Computed properties of MgZr3N4 (I4/mmm)

The starting structure is a calculated one from the Alexandria database (agm006026119).

Method
Our DFT code relaxed the cell in r2SCAN, with our DFT code's soft PAW datasets, plane waves to 500 eV, Gaussian smearing of 0.1 eV. A copy was also relaxed with PBEsol (our DFT code) and the machine-learned potential MACE-MPA-0.

Computing times, on virtual CPUs of a shared AMD EPYC server
Method | k-points | One run
r2SCAN (our DFT code) | 12×12×12 | 85 s on 1 CPU
PBEsol (our DFT code) | 12×12×12 | 64 s on 1 CPU
OFR2 (VASP) | 12×12×12 | not given
r2SCAN+D3(BJ)+SOC (our DFT code) | 12×12×12 | 86 s on 2 CPUs
HSE06 (our DFT code) | 10×10×10 | 44 s on 8 CPUs
MACE-MPA-0 | n/a | under 1 s on 1 CPU
One run is the wall time to compute the 8-atom cell from scratch, at fixed geometry with those k-points, plus any analysis of its bands, orbitals and charges, which differs between methods.

The resistivity is only the part that phonons cause in a perfect, ordered crystal, by the Boltzmann equation with harmonic phonons and no thermal expansion. In tests, half of 74 compounds measured 1.1 to 2 times r2SCAN's value, or 1.2 to 2.1 times PBEsol's, in part from their defects. A quarter measured more, carbides often several times as much, and a few about a third less than was computed. The mean over directions is the inverse of the mean conductivity, and is near a polycrystal's value.

Structure
The crystal is tetragonal (I4/mmm). Its primitive cell in extended XYZ format, in Å:
8
Lattice="-2.2642 2.2642 4.5537 2.2642 -2.2642 4.5537 2.2642 2.2642 -4.5537" pbc="T T T"
N 0 2.264 0
N 2.264 0 0
N 0 0 2.245
N 0 0 6.863
Mg 0 0 0
Zr 0 0 4.554
Zr 0 2.264 2.277
Zr 2.264 0 2.277

Stability
At 0 K, r2SCAN finds no imaginary vibration in a supercell of 512 atoms.

Properties
Property | r2SCAN | PBEsol | MACE-MPA-0
Formation energy (eV/atom) | −1.805 | −1.745 | −1.592
Volume per atom (Å³) | 11.67 | 11.46 | 11.80
Resistivity from phonons at 300 K (mean over directions), in μΩ cm | 21.3 | 17.7 | n/a
Bulk modulus (GPa) | n/a | 243 | 209

It has no band gap in r2SCAN, and the states at the Fermi level are mainly Zr d. It has none in HSE06 either.